Relaxed structures: GaSe

The amount of V in GaSe was varied, by putting it in place of one Ga atom (site 2 of 2) in cells of 28, 16 and 8 atoms. In each cell the atoms and the lattice relaxed.

GaSe (R3m), relaxed in rVV10 (VASP):
{"group": "R3m", "cell": {"a": 3.853, "c": 24.032}, "sites": [["Ga", "3a", 0, 0, 0.0982], ["Ga", "3a", 0, 0, 0.995], ["Se", "3a", 0, 0, 0.2792], ["Se", "3a", 0, 0, 0.4808]]}

GaSe (R3m), relaxed in LDA+U (our DFT code):
{"group": "R3m", "cell": {"a": 3.715, "c": 23.447}, "sites": [["Ga", "3a", 0, 0, 0.0047], ["Ga", "3a", 0, 0, 0.9021], ["Se", "3a", 0, 0, 0.5193], ["Se", "3a", 0, 0, 0.7208]]}

V substituting for Ga (site 2 of 2) in GaSe (R3m), 7.14% V, spin-polarized, relaxed in r2SCAN+rVV10 (our DFT code):
{"group": "R3", "cell": {"a": 9.96, "c": 24.107}, "sites": [["Ga", "3a", 0, 0, 0.0017], ["Ga", "9b", 0.0467, 0.8102, 0.7625], ["Ga", "9b", 0.0469, 0.8076, 0.6615], ["Ga", "9b", 0.1421, 0.4301, 0.0959], ["Ga", "9b", 0.1433, 0.4273, 0.9948], ["Se", "3a", 0, 0, 0.2809], ["Se", "3a", 0, 0, 0.4775], ["Se", "9b", 0.0471, 0.8116, 0.9481], ["Se", "9b", 0.0499, 0.8027, 0.1463], ["Se", "9b", 0.1424, 0.4288, 0.281], ["Se", "9b", 0.1427, 0.4294, 0.4776], ["V", "3a", 0, 0, 0.1091]]}

V substituting for Ga (site 2 of 2) in GaSe (R3m), 7.14% V, spin-polarized, relaxed in rVV10 (VASP):
{"group": "R3", "cell": {"a": 10.209, "c": 23.993}, "sites": [["Ga", "3a", 0, 0, 0.0041], ["Ga", "9b", 0.0471, 0.8075, 0.6598], ["Ga", "9b", 0.0477, 0.8114, 0.7632], ["Ga", "9b", 0.1417, 0.4305, 0.0967], ["Ga", "9b", 0.1434, 0.427, 0.9932], ["Se", "3a", 0, 0, 0.2782], ["Se", "3a", 0, 0, 0.4802], ["Se", "9b", 0.0467, 0.8132, 0.9461], ["Se", "9b", 0.0492, 0.8046, 0.1483], ["Se", "9b", 0.1425, 0.4287, 0.2781], ["Se", "9b", 0.1434, 0.4292, 0.4801], ["V", "3a", 0, 0, 0.1128]]}

V substituting for Ga (site 2 of 2) in GaSe (R3m), 7.14% V, spin-polarized, relaxed in LDA+U (our DFT code):
{"group": "R3", "cell": {"a": 9.88, "c": 23.281}, "sites": [["Ga", "3a", 0, 0, 0.0038], ["Ga", "9b", 0.0465, 0.2372, 0.5691], ["Ga", "9b", 0.0485, 0.2389, 0.6725], ["Ga", "9b", 0.141, 0.7114, 0.9026], ["Ga", "9b", 0.1411, 0.7129, 0.0059], ["Se", "3a", 0, 0, 0.5199], ["Se", "3a", 0, 0, 0.7215], ["Se", "9b", 0.0444, 0.2363, 0.1866], ["Se", "9b", 0.0463, 0.2375, 0.3882], ["Se", "9b", 0.1327, 0.7174, 0.5168], ["Se", "9b", 0.143, 0.7144, 0.722], ["V", "3a", 0, 0, 0.8912]]}

V substituting for Ga (site 2 of 2) in GaSe (R3m), 12.5% V, spin-polarized, relaxed in r2SCAN+rVV10 (our DFT code):
{"group": "R3m", "cell": {"a": 7.545, "c": 24.039}, "sites": [["Ga", "3a", 0, 0, 0], ["Ga", "9b", 0.0048, 0.5024, 0.0061], ["Ga", "9b", 0.1668, 0.3336, 0.2381], ["Se", "3a", 0, 0, 0.5234], ["Se", "3a", 0, 0, 0.7181], ["Se", "9b", 0.0028, 0.5014, 0.7197], ["Se", "9b", 0.1712, 0.3425, 0.8539], ["V", "3a", 0, 0, 0.8924]]}

V substituting for Ga (site 2 of 2) in GaSe (R3m), 12.5% V, spin-polarized, relaxed in rVV10 (VASP):
{"group": "R3m", "cell": {"a": 7.728, "c": 23.96}, "sites": [["Ga", "3a", 0, 0, 0.0027], ["Ga", "9b", 0.0022, 0.5011, 0.0955], ["Ga", "9b", 0.1693, 0.3386, 0.3251], ["Se", "3a", 0, 0, 0.2788], ["Se", "3a", 0, 0, 0.4791], ["Se", "9b", 0.0069, 0.5034, 0.4813], ["Se", "9b", 0.1696, 0.3391, 0.6116], ["V", "3a", 0, 0, 0.1116]]}

V substituting for Ga (site 2 of 2) in GaSe (R3m), 12.5% V, spin-polarized, relaxed in LDA+U (our DFT code):
{"group": "R3m", "cell": {"a": 7.494, "c": 23.238}, "sites": [["Ga", "3a", 0, 0, 0.0061], ["Ga", "9b", 0.0033, 0.5017, 0.9023], ["Ga", "9b", 0.0045, 0.5022, 0.0062], ["Se", "3a", 0, 0, 0.5213], ["Se", "3a", 0, 0, 0.7197], ["Se", "9b", 0.1674, 0.3348, 0.0564], ["Se", "9b", 0.1722, 0.3445, 0.8506], ["V", "3a", 0, 0, 0.8938]]}

V substituting for Ga (site 2 of 2) in GaSe (R3m), 25% V, spin-polarized, relaxed in r2SCAN+rVV10 (our DFT code):
8
Lattice="1.8965 3.2848 0 3.7929 0 0 -1.8965 1.0949 -15.8905" pbc="T T T"
Ga 1.896 1.095 -15.711
Se 0 2.19 -14.543
Se 1.896 3.285 -11.441
Ga 0 2.19 -10.307
Ga 3.793 2.19 -7.873
Se 1.896 3.285 -6.734
Se 1.896 1.095 -3.424
V 1.896 3.285 -2.42

V substituting for Ga (site 2 of 2) in GaSe (R3m), 25% V, spin-polarized, relaxed in rVV10 (VASP):
8
Lattice="1.9338 3.3494 0 3.8675 0 0 -1.9338 1.1165 -15.8888" pbc="T T T"
Ga 1.934 1.116 -15.738
Se 0 2.233 -14.52
Se 1.934 3.349 -11.482
Ga 0 2.233 -10.314
Ga 3.868 2.233 -7.832
Se 1.934 3.349 -6.654
Se 1.934 1.116 -3.45
V 1.934 3.349 -2.457

V substituting for Ga (site 2 of 2) in GaSe (R3m), 25% V, spin-polarized, relaxed in LDA+U (our DFT code):
8
Lattice="1.8803 3.2568 0 3.7606 0 0 -1.8803 1.0856 -15.5071" pbc="T T T"
Ga 1.88 1.086 -15.276
Se 0 2.171 -14.111
Se 1.88 3.257 -11.213
Ga 0 2.171 -10.074
Ga 3.761 2.171 -7.666
Se 1.88 3.257 -6.533
Se 1.88 1.086 -3.45
V 1.88 3.257 -2.383
